Relaxed structures: HfTi3CN2

A uniaxial stress strained HfTi3CN2 along [100]. Positive strain is tensile. Indices refer to the conventional cell of the ordered crystal (P1). The atoms and the rest of the lattice relaxed, so that the only stress is the imposed one.

HfTi3CN2 (P1), relaxed in HSE06:
14
Lattice="5.8575 0.003 0.0051 2.771 4.6725 2.3333 1.4945 -4.6742 3.5701" pbc="T T T"
C 0.041 -0.034 0.049
Ti 3.999 0.116 1.081
Ti 6.952 -0.098 1.877
Ti 2.354 2.539 2.235
N 2.794 -1.225 2.346
Ti 4.663 -2.12 2.829
N 5.116 -0.104 2.947
Hf 5.355 2.114 3.02
N 7.278 1.269 3.567
Ti 7.772 -2.563 3.689
Hf 3.208 0.157 4.033
C 3.765 -3.419 4.177
Ti 6.152 -0.084 4.851
N 7.846 -1.215 5.275

HfTi3CN2 (P1), -0.8% uniaxial strain along [100], relaxed in r2SCAN:
14
Lattice="5.8329 0.0067 0.007 2.7633 4.7108 2.3477 1.4864 -4.7072 3.5858" pbc="T T T"
C 0.039 -0.033 0.043
Ti 3.991 0.119 1.094
Ti 6.91 -0.093 1.887
Ti 2.358 2.555 2.246
N 2.776 -1.235 2.356
Ti 4.66 -2.135 2.846
N 5.093 -0.09 2.965
Hf 5.335 2.142 3.044
N 7.257 1.289 3.589
Ti 7.723 -2.571 3.705
Hf 3.196 0.153 4.052
C 3.756 -3.437 4.197
Ti 6.122 -0.08 4.873
N 7.807 -1.223 5.303

HfTi3CN2 (P1), -0.8% uniaxial strain along [100], relaxed in PBEsol:
14
Lattice="5.7865 0.0009 0.0023 2.7348 4.6802 2.3279 1.4763 -4.6839 3.5641" pbc="T T T"
C 0.042 -0.023 0.046
Ti 3.952 0.099 1.081
Ti 6.861 -0.098 1.879
Ti 2.334 2.544 2.228
N 2.756 -1.237 2.339
Ti 4.62 -2.127 2.826
N 5.048 -0.093 2.937
Hf 5.284 2.122 3.017
N 7.192 1.274 3.556
Ti 7.66 -2.559 3.677
Hf 3.164 0.142 4.022
C 3.723 -3.429 4.171
Ti 6.076 -0.088 4.83
N 7.749 -1.228 5.268

HfTi3CN2 (P1), -0.8% uniaxial strain along [100], relaxed in HSE06:
14
Lattice="5.8106 0.0064 0.0074 2.7526 4.6894 2.3377 1.4811 -4.6869 3.5722" pbc="T T T"
C 0.043 -0.036 0.05
Ti 3.972 0.115 1.086
Ti 6.894 -0.088 1.882
Ti 2.34 2.546 2.236
N 2.769 -1.229 2.349
Ti 4.633 -2.125 2.83
N 5.079 -0.1 2.951
Hf 5.307 2.128 3.028
N 7.223 1.283 3.573
Ti 7.7 -2.564 3.694
Hf 3.185 0.155 4.037
C 3.737 -3.422 4.179
Ti 6.104 -0.075 4.858
N 7.781 -1.216 5.282

HfTi3CN2 (P1), -1.6% uniaxial strain along [100], relaxed in r2SCAN:
14
Lattice="5.7859 0.0086 0.0097 2.7438 4.7261 2.3522 1.4745 -4.7201 3.5894" pbc="T T T"
C 0.04 -0.035 0.044
Ti 3.962 0.116 1.099
Ti 6.855 -0.085 1.892
Ti 2.344 2.562 2.247
N 2.752 -1.24 2.36
Ti 4.63 -2.14 2.848
N 5.056 -0.087 2.97
Hf 5.287 2.152 3.053
N 7.202 1.3 3.595
Ti 7.653 -2.574 3.713
Hf 3.173 0.149 4.058
C 3.729 -3.442 4.2
Ti 6.076 -0.073 4.881
N 7.743 -1.227 5.313

HfTi3CN2 (P1), -1.6% uniaxial strain along [100], relaxed in PBEsol:
14
Lattice="5.7398 0.0014 0.0047 2.7141 4.6937 2.3317 1.4655 -4.697 3.5686" pbc="T T T"
C 0.043 -0.024 0.046
Ti 3.922 0.095 1.086
Ti 6.806 -0.092 1.884
Ti 2.32 2.55 2.228
N 2.733 -1.244 2.343
Ti 4.591 -2.134 2.829
N 5.011 -0.092 2.941
Hf 5.236 2.13 3.025
N 7.138 1.282 3.562
Ti 7.591 -2.565 3.686
Hf 3.14 0.137 4.029
C 3.697 -3.436 4.175
Ti 6.03 -0.083 4.838
N 7.685 -1.235 5.278

HfTi3CN2 (P1), -1.6% uniaxial strain along [100], relaxed in HSE06:
14
Lattice="5.7637 0.0093 0.0099 2.734 4.7057 2.3421 1.4684 -4.6998 3.5752" pbc="T T T"
C 0.044 -0.038 0.05
Ti 3.944 0.114 1.091
Ti 6.838 -0.079 1.887
Ti 2.326 2.552 2.236
N 2.745 -1.234 2.353
Ti 4.603 -2.131 2.832
N 5.042 -0.096 2.955
Hf 5.26 2.14 3.036
N 7.169 1.295 3.579
Ti 7.63 -2.566 3.701
Hf 3.162 0.151 4.043
C 3.71 -3.426 4.182
Ti 6.057 -0.066 4.865
N 7.717 -1.218 5.291

HfTi3CN2 (P1), -2.4% uniaxial strain along [100], relaxed in r2SCAN:
14
Lattice="5.7389 0.0102 0.0126 2.7243 4.7409 2.3564 1.4629 -4.7334 3.5938" pbc="T T T"
C 0.041 -0.037 0.045
Ti 3.932 0.114 1.104
Ti 6.8 -0.078 1.898
Ti 2.33 2.568 2.247
N 2.728 -1.246 2.365
Ti 4.6 -2.146 2.851
N 5.019 -0.086 2.975
Hf 5.24 2.162 3.062
N 7.148 1.31 3.602
Ti 7.583 -2.579 3.722
Hf 3.149 0.145 4.065
C 3.702 -3.448 4.204
Ti 6.03 -0.066 4.89
N 7.68 -1.231 5.323

HfTi3CN2 (P1), -2.4% uniaxial strain along [100], relaxed in PBEsol:
14
Lattice="5.6932 0.0015 0.0071 2.6932 4.7067 2.3352 1.4551 -4.7104 3.5738" pbc="T T T"
C 0.043 -0.024 0.047
Ti 3.892 0.091 1.091
Ti 6.752 -0.088 1.889
Ti 2.306 2.555 2.228
N 2.709 -1.25 2.348
Ti 4.563 -2.14 2.831
N 4.974 -0.092 2.946
Hf 5.188 2.137 3.034
N 7.083 1.29 3.568
Ti 7.522 -2.572 3.695
Hf 3.116 0.131 4.035
C 3.671 -3.442 4.179
Ti 5.984 -0.079 4.847
N 7.622 -1.242 5.289

HfTi3CN2 (P1), -2.4% uniaxial strain along [100], relaxed in HSE06:
14
Lattice="5.7169 0.0115 0.0127 2.7149 4.7213 2.3463 1.4563 -4.7132 3.579" pbc="T T T"
C 0.046 -0.04 0.051
Ti 3.915 0.112 1.097
Ti 6.783 -0.071 1.892
Ti 2.312 2.559 2.236
N 2.721 -1.239 2.358
Ti 4.573 -2.137 2.834
N 5.006 -0.094 2.96
Hf 5.213 2.152 3.045
N 7.115 1.306 3.586
Ti 7.56 -2.569 3.709
Hf 3.139 0.148 4.05
C 3.683 -3.431 4.185
Ti 6.011 -0.059 4.873
N 7.654 -1.222 5.3

HfTi3CN2 (P1), -2.4% uniaxial strain along [100], other dimensions held, relaxed in r2SCAN:
14
Lattice="5.7389 0.004 0.0044 2.7156 4.6949 2.3431 1.463 -4.6946 3.5829" pbc="T T T"
C 0.042 -0.035 0.045
Ti 3.928 0.113 1.094
Ti 6.798 -0.093 1.884
Ti 2.326 2.545 2.239
N 2.728 -1.238 2.353
Ti 4.599 -2.133 2.841
N 5.014 -0.093 2.958
Hf 5.232 2.135 3.04
N 7.139 1.287 3.581
Ti 7.58 -2.566 3.698
Hf 3.143 0.145 4.048
C 3.697 -3.426 4.189
Ti 6.022 -0.081 4.863
N 7.677 -1.229 5.297

HfTi3CN2 (P1), -2.4% uniaxial strain along [100], other dimensions held, relaxed in PBEsol:
14
Lattice="5.6932 0.0001 0 2.6891 4.666 2.3238 1.4518 -4.6708 3.56" pbc="T T T"
C 0.045 -0.024 0.048
Ti 3.89 0.095 1.081
Ti 6.75 -0.095 1.876
Ti 2.303 2.534 2.221
N 2.709 -1.239 2.337
Ti 4.561 -2.124 2.821
N 4.97 -0.094 2.93
Hf 5.182 2.118 3.013
N 7.076 1.275 3.548
Ti 7.517 -2.551 3.67
Hf 3.112 0.136 4.018
C 3.663 -3.416 4.162
Ti 5.977 -0.086 4.82
N 7.62 -1.231 5.262

HfTi3CN2 (P1), -2.4% uniaxial strain along [100], other dimensions held, relaxed in HSE06:
14
Lattice="5.7169 0.0021 0.005 2.7039 4.672 2.3333 1.4593 -4.6742 3.57" pbc="T T T"
C 0.046 -0.038 0.051
Ti 3.911 0.11 1.086
Ti 6.782 -0.091 1.88
Ti 2.307 2.534 2.229
N 2.722 -1.232 2.347
Ti 4.574 -2.125 2.826
N 5 -0.104 2.945
Hf 5.205 2.119 3.024
N 7.106 1.279 3.566
Ti 7.559 -2.561 3.688
Hf 3.133 0.146 4.034
C 3.68 -3.411 4.172
Ti 6.004 -0.079 4.849
N 7.652 -1.224 5.276
